Computed properties of TiNi4As2 (P42/mnm)

TiNi4As2 was built from ZrNi4As2 (P42/mnm) by replacing Zr by Ti.

How was it computed?
Structure relaxed by PBEsol in the program VASP. Relaxed separately: the machine-learned potential PET-OMat-S.

Computing times, on virtual CPUs of a shared server
Method | k-points | One run
PBEsol (VASP) | 5×5×9 | 1.7 min on 2 CPUs
LAK (VASP) | 5×5×9 | 4.8 min on 6 CPUs
PET-OMat-S | n/a | under 1 s on 1 CPU
One run is the wall time to compute the 14-atom cell from scratch, at fixed geometry with those k-points, plus any analysis of its bands, orbitals and charges, which differs between methods.

The density of states is a broadened average over interpolated bands, and can be 20% or more from the value at the Fermi level itself. The properties listed below are for a state with no moment on Ni.

What does the calculation predict?
Formation energy (eV/atom): PBEsol gives −0.478, PET-OMat-S gives −0.412
Volume per atom (Å³): PBEsol gives 12.51, PET-OMat-S gives 12.91
Bulk modulus (GPa): PET-OMat-S gives 167
Density of states within 0.4 eV of E_F (states/eV per atom): PBEsol gives 0.80

It has no band gap in PBEsol, and the states at the Fermi level are mainly Ni d and Ti d.

What is known of its stability?
At 0 K, PET-OMat-S finds no imaginary vibration in a supercell of 28 atoms.

Where are the atoms?
The crystal is tetragonal (P42/mnm). Its primitive cell in extended XYZ format, in Å:
14
Lattice="6.8684 0 0 0 6.8684 0 0 0 3.7126" pbc="T T T"
Ni 1.06 4.071 1.856
Ni 5.808 2.798 1.856
Ni 2.374 0.636 0
Ni 4.495 6.232 0
Ni 4.071 1.06 1.856
Ni 2.798 5.808 1.856
Ni 0.636 2.374 0
Ni 6.232 4.495 0
As 4.915 4.915 1.856
As 1.953 1.953 1.856
As 5.387 1.481 0
As 1.481 5.387 0
Ti 3.434 3.434 0
Ti 0 0 1.856